Relaxed structures: Mg2Cd2Zn3O7

Biaxial strain was applied to Mg2Cd2Zn3O7 in the (0001) plane. Positive strain is tensile. Indices refer to the conventional cell of the ordered crystal (R3m). The atoms and the rest of the lattice relaxed, so that the only stress is the imposed one.

Mg2Cd2Zn3O7 (R3m), relaxed in BLYP+D3 (SIESTA):
{"group": "R3m", "cell": {"a": 3.37, "c": 58.95}, "sites": [["Cd", "3a", 0, 0, 0.4272], ["Cd", "3a", 0, 0, 0.8603], ["Mg", "3a", 0, 0, 0.2871], ["Mg", "3a", 0, 0, 0.9984], ["O", "3a", 0, 0, 0.0322], ["O", "3a", 0, 0, 0.1767], ["O", "3a", 0, 0, 0.3209], ["O", "3a", 0, 0, 0.4654], ["O", "3a", 0, 0, 0.6102], ["O", "3a", 0, 0, 0.7437], ["O", "3a", 0, 0, 0.8985], ["Zn", "3a", 0, 0, 0.1431], ["Zn", "3a", 0, 0, 0.5763], ["Zn", "3a", 0, 0, 0.71]]}

Mg2Cd2Zn3O7 (R3m), -2.4% biaxial strain in the (0001) plane, relaxed in PBE (VASP):
{"group": "R3m", "cell": {"a": 3.268, "c": 59.698}, "sites": [["Cd", "3a", 0, 0, 0.4279], ["Cd", "3a", 0, 0, 0.861], ["Mg", "3a", 0, 0, 0.2873], ["Mg", "3a", 0, 0, 0.9987], ["O", "3a", 0, 0, 0.0317], ["O", "3a", 0, 0, 0.1762], ["O", "3a", 0, 0, 0.3205], ["O", "3a", 0, 0, 0.4651], ["O", "3a", 0, 0, 0.6098], ["O", "3a", 0, 0, 0.7432], ["O", "3a", 0, 0, 0.8982], ["Zn", "3a", 0, 0, 0.1434], ["Zn", "3a", 0, 0, 0.5766], ["Zn", "3a", 0, 0, 0.7104]]}

Mg2Cd2Zn3O7 (R3m), -2.4% biaxial strain in the (0001) plane, relaxed in BLYP+D3 (SIESTA):
{"group": "R3m", "cell": {"a": 3.289, "c": 59.906}, "sites": [["Cd", "3a", 0, 0, 0.4277], ["Cd", "3a", 0, 0, 0.8609], ["Mg", "3a", 0, 0, 0.2874], ["Mg", "3a", 0, 0, 0.9986], ["O", "3a", 0, 0, 0.0317], ["O", "3a", 0, 0, 0.1763], ["O", "3a", 0, 0, 0.3205], ["O", "3a", 0, 0, 0.465], ["O", "3a", 0, 0, 0.6099], ["O", "3a", 0, 0, 0.7432], ["O", "3a", 0, 0, 0.8982], ["Zn", "3a", 0, 0, 0.1434], ["Zn", "3a", 0, 0, 0.5767], ["Zn", "3a", 0, 0, 0.7103]]}

Mg2Cd2Zn3O7 (R3m), -1.2% biaxial strain in the (0001) plane, relaxed in PBE (VASP):
{"group": "R3m", "cell": {"a": 3.308, "c": 59.189}, "sites": [["Cd", "3a", 0, 0, 0.4277], ["Cd", "3a", 0, 0, 0.8607], ["Mg", "3a", 0, 0, 0.2872], ["Mg", "3a", 0, 0, 0.9986], ["O", "3a", 0, 0, 0.032], ["O", "3a", 0, 0, 0.1764], ["O", "3a", 0, 0, 0.3206], ["O", "3a", 0, 0, 0.4653], ["O", "3a", 0, 0, 0.6099], ["O", "3a", 0, 0, 0.7434], ["O", "3a", 0, 0, 0.8983], ["Zn", "3a", 0, 0, 0.1432], ["Zn", "3a", 0, 0, 0.5763], ["Zn", "3a", 0, 0, 0.7103]]}

Mg2Cd2Zn3O7 (R3m), -1.2% biaxial strain in the (0001) plane, relaxed in BLYP+D3 (SIESTA):
{"group": "R3m", "cell": {"a": 3.329, "c": 59.434}, "sites": [["Cd", "3a", 0, 0, 0.4275], ["Cd", "3a", 0, 0, 0.8606], ["Mg", "3a", 0, 0, 0.2872], ["Mg", "3a", 0, 0, 0.9985], ["O", "3a", 0, 0, 0.032], ["O", "3a", 0, 0, 0.1765], ["O", "3a", 0, 0, 0.3207], ["O", "3a", 0, 0, 0.4652], ["O", "3a", 0, 0, 0.6101], ["O", "3a", 0, 0, 0.7434], ["O", "3a", 0, 0, 0.8983], ["Zn", "3a", 0, 0, 0.1432], ["Zn", "3a", 0, 0, 0.5765], ["Zn", "3a", 0, 0, 0.7102]]}

Mg2Cd2Zn3O7 (R3m), +1.2% biaxial strain in the (0001) plane, relaxed in PBE (VASP):
{"group": "R3m", "cell": {"a": 3.389, "c": 58.164}, "sites": [["Cd", "3a", 0, 0, 0.4272], ["Cd", "3a", 0, 0, 0.86], ["Mg", "3a", 0, 0, 0.2868], ["Mg", "3a", 0, 0, 0.9984], ["O", "3a", 0, 0, 0.0325], ["O", "3a", 0, 0, 0.1768], ["O", "3a", 0, 0, 0.321], ["O", "3a", 0, 0, 0.4657], ["O", "3a", 0, 0, 0.6102], ["O", "3a", 0, 0, 0.744], ["O", "3a", 0, 0, 0.8986], ["Zn", "3a", 0, 0, 0.1428], ["Zn", "3a", 0, 0, 0.5758], ["Zn", "3a", 0, 0, 0.7101]]}

Mg2Cd2Zn3O7 (R3m), +1.2% biaxial strain in the (0001) plane, relaxed in BLYP+D3 (SIESTA):
{"group": "R3m", "cell": {"a": 3.41, "c": 58.448}, "sites": [["Cd", "3a", 0, 0, 0.427], ["Cd", "3a", 0, 0, 0.8599], ["Mg", "3a", 0, 0, 0.2869], ["Mg", "3a", 0, 0, 0.9984], ["O", "3a", 0, 0, 0.0325], ["O", "3a", 0, 0, 0.1769], ["O", "3a", 0, 0, 0.3211], ["O", "3a", 0, 0, 0.4656], ["O", "3a", 0, 0, 0.6103], ["O", "3a", 0, 0, 0.7439], ["O", "3a", 0, 0, 0.8986], ["Zn", "3a", 0, 0, 0.1429], ["Zn", "3a", 0, 0, 0.576], ["Zn", "3a", 0, 0, 0.7099]]}

Mg2Cd2Zn3O7 (R3m), +2.4% biaxial strain in the (0001) plane, relaxed in PBE (VASP):
{"group": "R3m", "cell": {"a": 3.429, "c": 57.664}, "sites": [["Cd", "3a", 0, 0, 0.427], ["Cd", "3a", 0, 0, 0.8597], ["Mg", "3a", 0, 0, 0.2866], ["Mg", "3a", 0, 0, 0.9983], ["O", "3a", 0, 0, 0.0328], ["O", "3a", 0, 0, 0.177], ["O", "3a", 0, 0, 0.3211], ["O", "3a", 0, 0, 0.4659], ["O", "3a", 0, 0, 0.6102], ["O", "3a", 0, 0, 0.7443], ["O", "3a", 0, 0, 0.8987], ["Zn", "3a", 0, 0, 0.1427], ["Zn", "3a", 0, 0, 0.5756], ["Zn", "3a", 0, 0, 0.71]]}

Mg2Cd2Zn3O7 (R3m), +2.4% biaxial strain in the (0001) plane, relaxed in BLYP+D3 (SIESTA):
{"group": "R3m", "cell": {"a": 3.451, "c": 57.963}, "sites": [["Cd", "3a", 0, 0, 0.1404], ["Cd", "3a", 0, 0, 0.5733], ["Mg", "3a", 0, 0, 0.0017], ["Mg", "3a", 0, 0, 0.7133], ["O", "3a", 0, 0, 0.1013], ["O", "3a", 0, 0, 0.2558], ["O", "3a", 0, 0, 0.3896], ["O", "3a", 0, 0, 0.5342], ["O", "3a", 0, 0, 0.6788], ["O", "3a", 0, 0, 0.8229], ["O", "3a", 0, 0, 0.9672], ["Zn", "3a", 0, 0, 0.2901], ["Zn", "3a", 0, 0, 0.4242], ["Zn", "3a", 0, 0, 0.8573]]}

Mg2Cd2Zn3O7 (R3m), +2.4% biaxial strain in the (0001) plane, other dimensions held, relaxed in PBE (VASP):
{"group": "R3m", "cell": {"a": 3.429, "c": 58.676}, "sites": [["Cd", "3a", 0, 0, 0.4271], ["Cd", "3a", 0, 0, 0.8598], ["Mg", "3a", 0, 0, 0.2868], ["Mg", "3a", 0, 0, 0.9985], ["O", "3a", 0, 0, 0.0327], ["O", "3a", 0, 0, 0.1769], ["O", "3a", 0, 0, 0.321], ["O", "3a", 0, 0, 0.4657], ["O", "3a", 0, 0, 0.61], ["O", "3a", 0, 0, 0.7442], ["O", "3a", 0, 0, 0.8984], ["Zn", "3a", 0, 0, 0.1429], ["Zn", "3a", 0, 0, 0.5757], ["Zn", "3a", 0, 0, 0.7103]]}

Mg2Cd2Zn3O7 (R3m), +2.4% biaxial strain in the (0001) plane, other dimensions held, relaxed in BLYP+D3 (SIESTA):
{"group": "R3m", "cell": {"a": 3.451, "c": 58.949}, "sites": [["Cd", "3a", 0, 0, 0.1403], ["Cd", "3a", 0, 0, 0.5731], ["Mg", "3a", 0, 0, 0.0015], ["Mg", "3a", 0, 0, 0.7131], ["O", "3a", 0, 0, 0.1016], ["O", "3a", 0, 0, 0.2558], ["O", "3a", 0, 0, 0.3898], ["O", "3a", 0, 0, 0.5343], ["O", "3a", 0, 0, 0.6789], ["O", "3a", 0, 0, 0.823], ["O", "3a", 0, 0, 0.9674], ["Zn", "3a", 0, 0, 0.2898], ["Zn", "3a", 0, 0, 0.4242], ["Zn", "3a", 0, 0, 0.8571]]}
